Relaxed structures: Mn3GaN

Biaxial strain was applied to Mn3GaN in the (001) plane. Positive strain is tensile. The atoms and the rest of the lattice relaxed, so that the only stress is the imposed one.

Mn3GaN (P4/mmm), -3% biaxial strain in the (001) plane, spin-polarized, not the ground state, relaxed in PBEsol (Quantum ESPRESSO):
{"group": "P4/mmm", "cell": {"a": 3.633, "c": 3.786}, "sites": [["Ga", "1a", 0, 0, 0], ["Mn", "1c", 0.5, 0.5, 0], ["Mn", "2e", 0, 0.5, 0.5], ["N", "1d", 0.5, 0.5, 0.5]]}

Mn3GaN (P4/mmm), -1.5% biaxial strain in the (001) plane, spin-polarized, not the ground state, relaxed in PBEsol (Quantum ESPRESSO):
{"group": "P4/mmm", "cell": {"a": 3.689, "c": 3.758}, "sites": [["Ga", "1a", 0, 0, 0], ["Mn", "1c", 0.5, 0.5, 0], ["Mn", "2e", 0, 0.5, 0.5], ["N", "1d", 0.5, 0.5, 0.5]]}

Mn3GaN (P4/mmm), +1.5% biaxial strain in the (001) plane, spin-polarized, not the ground state, relaxed in PBEsol (Quantum ESPRESSO):
{"group": "P4/mmm", "cell": {"a": 3.801, "c": 3.707}, "sites": [["Ga", "1a", 0, 0, 0], ["Mn", "1c", 0.5, 0.5, 0], ["Mn", "2e", 0, 0.5, 0.5], ["N", "1d", 0.5, 0.5, 0.5]]}

Mn3GaN (P4/mmm), +3% biaxial strain in the (001) plane, spin-polarized, not the ground state, relaxed in PBEsol (Quantum ESPRESSO) (doubtful: the cells may be in different spin or electronic states, so their differences needn't come from the stated change):
{"group": "P-4m2", "cell": {"a": 3.858, "c": 7.371}, "sites": [["Ga", "1a", 0, 0, 0], ["Ga", "1d", 0, 0, 0.5], ["Mn", "1b", 0.5, 0.5, 0], ["Mn", "1c", 0.5, 0.5, 0.5], ["Mn", "2g", 0, 0.5, 0.2503], ["Mn", "2g", 0, 0.5, 0.7502], ["N", "2f", 0.5, 0.5, 0.25]]}

Mn3GaN (P4/mmm), +3% biaxial strain in the (001) plane, other dimensions held, spin-polarized, not the ground state, relaxed in PBEsol (Quantum ESPRESSO) (doubtful):
{"group": "P-4m2", "cell": {"a": 3.858, "c": 7.463}, "sites": [["Ga", "1a", 0, 0, 0], ["Ga", "1d", 0, 0, 0.5], ["Mn", "1b", 0.5, 0.5, 0], ["Mn", "1c", 0.5, 0.5, 0.5], ["Mn", "2g", 0, 0.5, 0.2516], ["Mn", "2g", 0, 0.5, 0.7518], ["N", "2f", 0.5, 0.5, 0.25]]}
